Crystal record: TlFeZrF7 (Cmcm)

The starting structure is that of TlMnZrF7 (Cmcm), with Mn replaced by Fe.

Method
VASP relaxed the atoms and the lattice in PBE+U, with PBE PAW potentials (F, Fe_pv, Zr_sv, Tl_d), a 520 eV cutoff, Gaussian smearing of 0.05 eV, U = 5.3 eV on Fe d and 4×4×3 k-points along the computed cell's own vectors. r2SCAN was run once at that geometry, with no U, from the same starting spins. The spins are collinear and spin–orbit coupling is left out, so no moment has an orbital part. An atom's moment is the part within a sphere round it, so the atoms' moments needn't add up to the cell's. In a test, such moments on V to Ni lay typically 0.2 to 0.4 μB from measured ordered moments. In a test, a search of spin orders like the one below ended with antiparallel spins for three in four known antiferromagnets, and with parallel ones for seven in eight ferromagnets.

Computing times, on virtual CPUs of a shared server
Method | k-points | Work | Runs | Total CPU time
PBE+U (VASP) | 4×4×3 | 1 cell of 20 atoms, relaxed | 4 | 2 h
r2SCAN (VASP) | 4×4×3 | 1 cell of 20 atoms, fixed geometry | 1 | 70 min
A total includes any relaxation, mostly from another method's geometry, and further runs for band edges, spin states, other properties or references, whose cells and meshes can differ.

The PBE+U formation energy is against the pure elements, each relaxed by the same method but with no U on Fe. It includes the fitted corrections of Wang et al. (2021) that the Materials Project uses: −0.462 eV for each F and −2.256 eV for each Fe. In a test on known compounds, such values lay typically 0.05 eV per atom from measured enthalpies, and over 0.18 in one case of ten. It doesn't show whether the crystal is stable against other compounds.

Structure
The crystal is orthorhombic (Cmcm). Its 20-atom cell in extended XYZ format, in Å:
20
Lattice="3.3317 -5.6009 0 3.3317 5.6009 0 0 0 8.3286" pbc="T T T"
F 2.028 -1.575 6.246
F 3.332 -3.406 4.117
F 2.081 -1.754 2.082
F 4.583 -1.754 2.082
F 4.583 1.754 6.246
F 3.332 3.406 4.212
F 3.332 3.406 8.281
F 3.332 5.554 6.246
F 2.028 1.575 2.082
F 3.332 -3.406 0.047
F 3.332 -5.554 2.082
F 2.081 1.754 6.246
F 4.636 -1.575 6.246
F 4.636 1.575 2.082
Fe 3.332 -3.452 6.246
Fe 3.332 3.452 2.082
Zr 3.332 3.508 6.246
Zr 3.332 -3.508 2.082
Tl 3.332 0 4.164
Tl 3.332 0 0

Spin moments in μB, in the same order of atoms:
PBE+U: 0.01 0.01 0.02 0.02 0.02 0.01 0.01 0.01 0.01 0.01 0.01 0.02 0.01 0.01 3.80 3.80 0.01 0.01 0.00 0.00
r2SCAN: 0.02 0.02 0.03 0.03 0.03 0.02 0.02 0.02 0.02 0.02 0.02 0.03 0.02 0.02 3.73 3.73 0.01 0.01 0.00 0.00

Results
Property | Method and value
Net spin moment of the 20-atom cell | PBE+U gives 8.00 μB, r2SCAN gives 8.00 μB
Formation energy | PBE+U gives −3.278 eV/atom
Volume | PBE+U gives 15.54 Å³ per atom

In PBE+U the state given has parallel spins, and a gap at the computed k-points. Its spins started with sizes of 5 μB on Fe. The crystal was first relaxed from a start with parallel spins, and one other pattern of signs was then tried at that geometry. The first state is the one given. The other had antiparallel spins that cancel, and lay within 1 meV per atom of Fe of it, above or below. So small a difference leaves the true order open. The relaxation kept the symmetry of the atoms and their starting spins. Any distortions of under 0.02 Å were then averaged out.